Relaxed structures: AcCuTeO6

In AcCuTeO6, every Te atom was replaced by S or Se. Each began in the structure of AcCuTeO6, and the atoms and the lattice relaxed within its symmetry.

AcCuSO6 (P312), spin-polarized, relaxed in PBEsol (our DFT code):
{"group": "P312", "cell": {"a": 4.924, "c": 5.188}, "sites": [["Ac", "1d", "1/3", "2/3", 0.5], ["Cu", "1a", 0, 0, 0], ["O", "6l", 0.38, 0.0711, 0.8117], ["S", "1e", "2/3", "1/3", 0]]}

AcCuSO6 (P312), spin-polarized, relaxed in r2SCAN (our DFT code):
{"group": "P312", "cell": {"a": 4.915, "c": 5.243}, "sites": [["Ac", "1d", "1/3", "2/3", 0.5], ["Cu", "1a", 0, 0, 0], ["O", "6l", 0.3791, 0.0711, 0.8141], ["S", "1e", "2/3", "1/3", 0]]}

AcCuSO6 (P312), spin-polarized, relaxed in r2SCAN+rVV10 (our DFT code):
{"group": "P312", "cell": {"a": 4.901, "c": 5.226}, "sites": [["Ac", "1d", "1/3", "2/3", 0.5], ["Cu", "1a", 0, 0, 0], ["O", "6l", 0.3786, 0.0708, 0.8135], ["S", "1e", "2/3", "1/3", 0]]}

AcCuSeO6 (P312), spin-polarized, relaxed in PBEsol (our DFT code):
{"group": "P312", "cell": {"a": 5.036, "c": 5.292}, "sites": [["Ac", "1d", "1/3", "2/3", 0.5], ["Cu", "1a", 0, 0, 0], ["O", "6l", 0.359, 0.06, 0.8016], ["Se", "1e", "2/3", "1/3", 0]]}

AcCuSeO6 (P312), spin-polarized, relaxed in r2SCAN (our DFT code):
{"group": "P312", "cell": {"a": 5.03, "c": 5.341}, "sites": [["Ac", "1d", "1/3", "2/3", 0.5], ["Cu", "1a", 0, 0, 0], ["O", "6l", 0.3593, 0.0607, 0.8044], ["Se", "1e", "2/3", "1/3", 0]]}

AcCuSeO6 (P312), spin-polarized, relaxed in r2SCAN+rVV10 (our DFT code):
{"group": "P312", "cell": {"a": 5.015, "c": 5.321}, "sites": [["Ac", "1d", "1/3", "2/3", 0.5], ["Cu", "1a", 0, 0, 0], ["O", "6l", 0.3588, 0.0607, 0.8037], ["Se", "1e", "2/3", "1/3", 0]]}

AcCuSeO6 (P312), spin-polarized, relaxed in mBEEF (VASP):
{"group": "P312", "cell": {"a": 5.042, "c": 5.313}, "sites": [["Ac", "1d", "1/3", "2/3", 0.5], ["Cu", "1a", 0, 0, 0], ["O", "6l", 0.3604, 0.0604, 0.8037], ["Se", "1e", "2/3", "1/3", 0]]}

AcCuSeO6 (P312), held on the lattice of AcCuTeO6, spin-polarized, relaxed in HSE06 (our DFT code):
{"group": "P312", "cell": {"a": 5.157, "c": 5.394}, "sites": [["Ac", "1d", "1/3", "2/3", 0.5], ["Cu", "1a", 0, 0, 0], ["O", "6l", 0.3637, 0.0635, 0.8085], ["Se", "1e", "2/3", "1/3", 0]]}

AcCuSeO6 (P312), held on the lattice of AcCuTeO6, spin-polarized, relaxed in PBEsol (our DFT code):
{"group": "P312", "cell": {"a": 5.175, "c": 5.364}, "sites": [["Ac", "1d", "1/3", "2/3", 0.5], ["Cu", "1a", 0, 0, 0], ["O", "6l", 0.3624, 0.0617, 0.8045], ["Se", "1e", "2/3", "1/3", 0]]}

AcCuSeO6 (P312), held on the lattice of AcCuTeO6, spin-polarized, relaxed in r2SCAN (our DFT code):
{"group": "P312", "cell": {"a": 5.171, "c": 5.408}, "sites": [["Ac", "1d", "1/3", "2/3", 0.5], ["Cu", "1a", 0, 0, 0], ["O", "6l", 0.3627, 0.0629, 0.807], ["Se", "1e", "2/3", "1/3", 0]]}

AcCuSeO6 (P312), held on the lattice of AcCuTeO6, spin-polarized, relaxed in r2SCAN+rVV10 (our DFT code):
{"group": "P312", "cell": {"a": 5.157, "c": 5.384}, "sites": [["Ac", "1d", "1/3", "2/3", 0.5], ["Cu", "1a", 0, 0, 0], ["O", "6l", 0.3621, 0.0627, 0.8061], ["Se", "1e", "2/3", "1/3", 0]]}
